TaW2CN2 (Amm2)

TaW2CN2 was modelled from NbW2CN2 (Amm2; itself made from WN by substitution) by replacing Nb by Ta.

Method
Our DFT code relaxed the cell in PBEsol, with our DFT code's soft PAW datasets, plane waves to 420 eV, Gaussian smearing of 0.1 eV. A copy was also relaxed with the machine-learned potential PET-OMAD-S.

Computing times, on virtual CPUs of a shared Intel Xeon (Granite Rapids) server
Method | k-points | One run
PBEsol (our DFT code) | 14×14×14 | 5.1 min on 1 CPU
r2SCAN (our DFT code) | 14×14×14 | 6.3 min on 2 CPUs
PET-OMAD-S | n/a | under 1 s on 1 CPU
One run is the wall time to compute the 6-atom cell from scratch, at fixed geometry with those k-points, plus any analysis of its bands, orbitals and charges, which differs between methods.

The density of states is a broadened average over interpolated bands, and can be 20% or more from the value at the Fermi level itself. The formation energy's elemental references include diamond-cubic C.

Structure
The crystal is orthorhombic (Amm2). Its primitive cell in JSON:
{"lattice_angstrom": [[2.8461, 0.0, 0.0], [0.0, 1.45, 7.5231], [0.0, -1.45, 7.5231]], "species": ["C", "N", "N", "Ta", "W", "W"], "fractional": [[0.0, 0.4401, 0.4401], [0.0, 0.7779, 0.7779], [0.0, 0.1141, 0.1141], [0.5, 0.9998, 0.9998], [0.5, 0.3322, 0.3322], [0.5, 0.6691, 0.6691]]}

Properties
Property | PBEsol | PET-OMAD-S
Formation energy (eV/atom) | −0.551 | −0.522
Volume per atom (Å³) | 10.35 | 10.39
Bulk modulus (GPa) | n/a | 350
Density of states at E_F (states/eV per atom) | 0.35 | n/a

It has no band gap in PBEsol, and the states at the Fermi level are mainly W d. Local-orbital PBEsol in the program SIESTA disagrees on the formation energy, giving −0.704 eV/atom.

Stability
At 0 K, PET-OMAD-S finds no imaginary vibration in a supercell of 24 atoms.